Relaxed structures from a DFT study of Ta on Ga's site in GaAs (F-43m); neutral

They can include metastable forms, forms that only their symmetry keeps from distorting, and reference structures, such as a clean host or a free molecule. Many lattices were held, and may come from another functional.

A supercell with the defect (32 As, 31 Ga and 1 Ta atoms, net moment 2 μB), relaxed in r2SCAN:
64
Lattice="0 11.3437 0 -11.3437 0 0 0 0 11.3437" pbc="T T T"
Ga -8.488 2.854 -0.001
Ga -2.856 2.854 0.001
Ga -5.672 5.67 0
Ga 0 5.67 0
Ga -8.488 8.486 0.001
Ga -2.856 8.486 -0.001
Ga -5.672 11.342 0
Ta 0 11.342 0
As -4.256 1.417 1.419
As -7.08 4.262 1.423
As -1.419 4.255 1.419
As -9.925 7.085 1.419
As -4.263 7.079 1.423
As -7.087 9.923 1.419
As -9.891 1.451 1.452
As -1.452 9.89 1.452
Ga -5.669 2.834 2.836
Ga -8.507 5.673 2.836
Ga -2.836 5.668 2.836
Ga -5.674 8.506 2.836
Ga -2.855 0 2.856
Ga -0.001 2.854 2.856
Ga -11.342 8.486 2.856
Ga -8.488 11.341 2.856
As -7.08 1.421 4.264
As -1.418 1.417 4.257
As -9.921 4.262 4.264
As -4.254 4.252 4.254
As -7.089 7.088 4.254
As -1.422 7.078 4.264
As -9.925 9.923 4.257
As -4.263 9.92 4.264
Ga -8.508 2.834 5.675
Ga -2.836 2.834 5.669
Ga -5.672 5.67 5.672
Ga 0 5.67 5.672
Ga -8.507 8.506 5.669
Ga -2.836 8.506 5.675
Ga -5.672 11.342 5.672
Ga 0 11.342 5.672
As -9.925 1.417 7.087
As -4.264 1.421 7.08
As -7.089 4.252 7.09
As -1.422 4.262 7.08
As -9.921 7.079 7.08
As -4.254 7.088 7.09
As -7.08 9.92 7.08
As -1.419 9.923 7.087
Ga -8.488 -0.001 8.488
Ga -5.674 2.834 8.508
Ga 0.001 2.854 8.488
Ga -8.508 5.668 8.508
Ga -2.836 5.673 8.508
Ga -5.669 8.506 8.508
Ga -0.001 8.486 8.488
Ga -2.856 11.341 8.488
As -7.087 1.417 9.925
As -1.452 1.45 9.892
As -9.925 4.255 9.925
As -4.264 4.262 9.921
As -7.08 7.079 9.921
As -1.419 7.085 9.925
As -9.891 9.89 9.892
As -4.256 9.923 9.925

A supercell with the defect (108 As, 107 Ga and 1 Ta atoms, net moment 2 μB), relaxed in r2SCAN:
216
Lattice="0 17.0155 0 -17.0155 0 0 0 0 17.0155" pbc="T T T"
Ga -11.342 0 0
Ga -5.673 0 0
Ga -8.508 2.837 0
Ga -14.156 2.859 -0.001
Ga -2.857 2.858 0.001
Ga -5.68 5.68 0.002
Ga 0 5.673 0
Ga -14.178 8.508 0
Ga -8.507 8.508 0
Ga -2.837 8.508 0
Ga -11.335 11.335 0.002
Ga -5.68 11.335 -0.002
Ga 0 11.343 0
Ga -14.158 14.158 0.001
Ga -8.508 14.178 0
Ga -2.858 14.157 0
As -9.925 1.418 1.418
As -4.258 1.419 1.42
As -12.746 4.269 1.422
As -7.091 4.255 1.419
As -1.42 4.258 1.42
As -15.598 7.091 1.418
As -9.922 7.094 1.42
As -4.256 7.091 1.419
As -12.76 9.924 1.419
As -7.094 9.922 1.42
As -1.418 9.925 1.418
As -4.269 12.747 1.422
As -15.596 12.757 1.42
As -9.924 12.76 1.419
As -12.757 15.596 1.42
As -7.091 15.597 1.418
As -15.562 1.454 1.453
As -1.452 15.564 1.452
Ga -8.508 0 2.837
Ga -11.339 2.837 2.837
Ga -5.674 2.837 2.837
Ga -14.179 5.676 2.837
Ga -8.507 5.673 2.837
Ga -2.837 5.674 2.837
Ga -11.343 8.508 2.837
Ga -5.673 8.507 2.837
Ga 0 8.508 2.837
Ga -14.179 11.342 2.837
Ga -8.508 11.343 2.837
Ga -2.837 11.339 2.837
Ga -11.342 14.179 2.837
Ga -5.676 14.178 2.837
Ga -14.158 -0.001 2.858
Ga -2.858 0 2.858
Ga -0.001 2.858 2.857
Ga 0 14.157 2.858
As -12.748 1.421 4.269
As -7.092 1.418 4.256
As -1.42 1.419 4.258
As -15.594 4.268 4.269
As -9.925 4.255 4.256
As -4.255 4.254 4.254
As -12.76 7.091 4.256
As -7.09 7.09 4.255
As -1.419 7.091 4.256
As -15.597 9.924 4.256
As -9.926 9.925 4.255
As -4.256 9.924 4.256
As -1.422 12.747 4.269
As -12.762 12.761 4.255
As -7.091 12.76 4.256
As -15.596 15.595 4.258
As -9.924 15.596 4.256
As -4.269 15.593 4.269
Ga -11.335 -0.002 5.68
Ga -5.68 0.002 5.68
Ga 0 0 5.673
Ga -14.178 2.837 5.677
Ga -8.507 2.837 5.672
Ga -2.837 2.837 5.674
Ga -11.343 5.673 5.672
Ga -5.672 5.672 5.672
Ga -0.002 5.68 5.68
Ga -14.178 8.508 5.672
Ga -8.508 8.508 5.672
Ga -2.837 8.507 5.673
Ga -11.344 11.344 5.672
Ga -5.672 11.343 5.672
Ga 0.002 11.335 5.68
Ga -14.179 14.179 5.674
Ga -8.508 14.179 5.673
Ga -2.837 14.178 5.676
As -15.598 1.418 7.091
As -9.922 1.42 7.093
As -4.256 1.419 7.092
As -12.76 4.255 7.092
As -7.09 4.255 7.09
As -1.419 4.255 7.091
As -15.596 7.093 7.093
As -9.926 7.09 7.09
As -4.255 7.09 7.09
As -12.761 9.925 7.09
As -7.09 9.925 7.09
As -1.42 9.922 7.094
As -15.597 12.76 7.092
As -9.926 12.76 7.09
As -4.256 12.76 7.092
As -12.76 15.596 7.091
As -7.094 15.596 7.094
As -1.418 15.597 7.091
Ga -14.178 0 8.508
Ga -8.507 0 8.507
Ga -2.837 0 8.508
Ga -11.343 2.837 8.508
Ga -5.672 2.837 8.507
Ga 0 2.837 8.508
Ga -14.178 5.673 8.508
Ga -8.508 5.672 8.508
Ga -2.837 5.673 8.507
Ga -11.343 8.508 8.508
Ga -5.672 8.508 8.508
Ga 0 8.508 8.507
Ga -14.178 11.343 8.507
Ga -8.508 11.343 8.508
Ga -2.837 11.343 8.508
Ga -11.343 14.179 8.507
Ga -5.673 14.179 8.508
Ga 0 14.178 8.508
As -12.76 1.419 9.924
As -7.093 1.42 9.922
As -1.418 1.418 9.925
As -15.597 4.255 9.924
As -9.926 4.255 9.926
As -4.256 4.255 9.925
As -12.761 7.09 9.926
As -7.09 7.09 9.926
As -1.42 7.094 9.922
As -15.596 9.922 9.922
As -9.926 9.925 9.926
As -4.255 9.925 9.926
As -12.76 12.76 9.925
As -7.09 12.76 9.926
As -1.419 12.76 9.924
As -15.598 15.597 9.925
As -9.922 15.596 9.922
As -4.256 15.596 9.924
Ga -11.334 0.002 11.334
Ga -5.68 -0.002 11.335
Ga 0 0 11.342
Ga -14.178 2.837 11.342
Ga -8.508 2.837 11.343
Ga -2.837 2.837 11.339
Ga -17.013 5.681 11.334
Ga -11.343 5.672 11.343
Ga -5.672 5.673 11.343
Ga -14.178 8.507 11.343
Ga -8.508 8.508 11.343
Ga -2.837 8.508 11.343
Ga -11.343 11.343 11.343
Ga -5.672 11.344 11.344
Ga -0.002 11.335 11.335
Ga -14.179 14.179 11.339
Ga -8.507 14.179 11.343
Ga -2.837 14.179 11.342
As -4.269 1.421 12.748
As -1.422 4.269 12.746
As -15.594 12.746 12.748
As -12.746 15.594 12.746
As -15.596 1.419 12.757
As -9.924 1.419 12.76
As -12.761 4.254 12.761
As -7.092 4.255 12.76
As -15.597 7.091 12.76
As -9.926 7.09 12.761
As -4.256 7.091 12.76
As -12.76 9.924 12.76
As -7.09 9.925 12.761
As -1.419 9.924 12.76
As -9.925 12.76 12.76
As -4.255 12.761 12.762
As -7.091 15.596 12.76
As -1.42 15.596 12.757
Ga -14.156 0 14.156
Ga -8.508 0 14.178
Ga -2.857 -0.001 14.158
Ga -11.342 2.837 14.178
Ga -5.677 2.837 14.178
Ga 0.001 2.859 14.156
Ga -14.178 5.674 14.178
Ga -8.508 5.673 14.178
Ga -2.837 5.676 14.179
Ga -11.343 8.507 14.178
Ga -5.672 8.509 14.178
Ga 0 8.508 14.178
Ga -14.178 11.339 14.178
Ga -8.507 11.343 14.178
Ga -2.837 11.342 14.179
Ga -11.339 14.179 14.179
Ga -5.674 14.179 14.179
Ga -0.001 14.158 14.158
As -12.757 1.419 15.596
As -7.091 1.418 15.598
As -1.453 1.454 15.561
As -15.596 4.258 15.596
As -9.924 4.255 15.597
As -4.269 4.268 15.594
As -12.76 7.091 15.597
As -7.093 7.093 15.596
As -1.418 7.091 15.598
As -15.598 9.924 15.598
As -9.922 9.922 15.596
As -4.256 9.924 15.597
As -12.748 12.747 15.594
As -7.092 12.76 15.597
As -1.42 12.757 15.596
As -15.562 15.562 15.562
As -9.925 15.597 15.598
As -4.258 15.595 15.596
Ta -17.013 0.003 17.013
Ga -11.334 5.681 17.013

A supercell with the defect (32 As, 31 Ga and 1 Ta atoms, net moment 2 μB), relaxed in HSE06 with r2SCAN's correction to the forces for the k-mesh:
64
Lattice="0 11.3332 0 -11.3332 0 0 0 0 11.3332" pbc="T T T"
Ga -5.667 -0.001 0.001
Ga -2.853 2.853 0.002
Ga -5.667 5.666 0
Ga 0 5.666 0.001
Ga -8.481 8.48 0.002
Ga -2.854 8.48 -0.001
Ta -0.001 11.331 0.001
As -4.252 1.417 1.417
As -7.073 4.26 1.42
As -1.417 4.252 1.417
As -9.916 7.081 1.417
As -4.259 7.074 1.42
As -7.081 9.916 1.417
As -9.879 1.454 1.453
As -1.454 9.879 1.454
Ga -5.664 2.833 2.833
Ga -8.5 5.669 2.834
Ga -2.834 5.664 2.834
Ga -5.669 8.499 2.834
Ga -2.853 0.001 2.853
Ga -0.002 2.853 2.854
Ga 0.001 8.48 2.854
Ga -8.481 11.332 2.854
As -4.25 4.251 4.25
As -7.073 1.422 4.259
As -1.417 1.417 4.252
As -9.912 4.26 4.259
As -7.082 7.083 4.25
As -1.42 7.074 4.259
As -9.916 9.916 4.252
As -4.259 9.913 4.259
Ga -5.667 0 5.667
Ga 0 -0.001 5.667
Ga -8.5 2.833 5.669
Ga -2.833 2.833 5.664
Ga -5.667 5.666 5.667
Ga 0 5.666 5.667
Ga -8.5 8.5 5.664
Ga -2.834 8.499 5.669
As -9.916 1.417 7.081
As -4.259 1.422 7.073
As -7.083 4.25 7.083
As -1.42 4.26 7.073
As -9.912 7.074 7.073
As -4.25 7.083 7.083
As -7.073 9.913 7.073
As -1.417 9.916 7.081
Ga -8.48 0.001 8.48
Ga -5.669 2.833 8.5
Ga 0.001 2.853 8.48
Ga -8.5 5.664 8.5
Ga -2.834 5.669 8.5
Ga -5.664 8.5 8.5
Ga -0.002 8.48 8.481
Ga -2.854 11.332 8.481
As -7.08 1.417 9.916
As -1.453 1.454 9.879
As -9.916 4.253 9.916
As -4.259 4.26 9.912
As -7.073 7.074 9.912
As -1.417 7.081 9.916
As -9.879 9.88 9.879
As -4.252 9.916 9.916
Ga -8.48 2.853 11.332

A supercell with the defect (32 As, 31 Ga and 1 Ta atoms, net moment 2 μB), relaxed in PBEsol with r2SCAN's correction to the forces for the k-mesh:
64
Lattice="0 11.3667 0 -11.3667 0 0 0 0 11.3667" pbc="T T T"
Ga -5.684 0 0
Ta 0 0 0
Ga -2.859 2.859 0.004
Ga -5.684 5.683 0
Ga 0 5.683 0
Ga -8.508 8.507 0.004
As -9.926 1.441 1.44
As -4.266 1.422 1.421
As -7.096 4.271 1.425
As -1.421 4.266 1.421
As -9.945 7.101 1.421
As -4.27 7.096 1.425
As -7.1 9.946 1.421
As -1.44 9.926 1.44
Ga -5.681 2.841 2.842
Ga -8.525 5.686 2.842
Ga -2.842 5.68 2.842
Ga -5.687 8.525 2.842
Ga -2.859 0.003 2.859
Ga -0.004 2.859 2.859
Ga -11.364 8.507 2.859
Ga -8.508 11.363 2.859
As -7.096 1.426 4.27
As -1.421 1.422 4.266
As -9.941 4.271 4.27
As -4.263 4.263 4.263
As -7.103 7.104 4.263
As -1.425 7.096 4.27
As -9.945 9.946 4.266
As -4.27 9.942 4.27
Ga -5.684 0 5.684
Ga 0 0 5.684
Ga -8.525 2.841 5.686
Ga -2.842 2.841 5.681
Ga -5.684 5.683 5.684
Ga 0 5.683 5.684
Ga -8.525 8.525 5.681
Ga -2.842 8.525 5.686
As -9.945 1.422 7.1
As -4.27 1.426 7.096
As -7.103 4.263 7.103
As -1.425 4.271 7.096
As -9.941 7.096 7.096
As -4.263 7.104 7.103
As -7.096 9.942 7.096
As -1.421 9.946 7.1
Ga -8.508 0.003 8.508
Ga -5.687 2.841 8.525
Ga -11.364 2.859 8.508
Ga -8.525 5.68 8.525
Ga -2.842 5.686 8.525
Ga -5.681 8.525 8.525
Ga -0.004 8.507 8.508
Ga -2.859 11.363 8.508
As -7.1 1.422 9.945
As -1.44 1.441 9.926
As -9.945 4.266 9.945
As -4.27 4.271 9.941
As -7.096 7.096 9.941
As -1.421 7.101 9.945
As -9.926 9.926 9.926
As -4.266 9.946 9.945
Ga -8.508 2.859 11.364
Ga -2.859 8.507 11.364
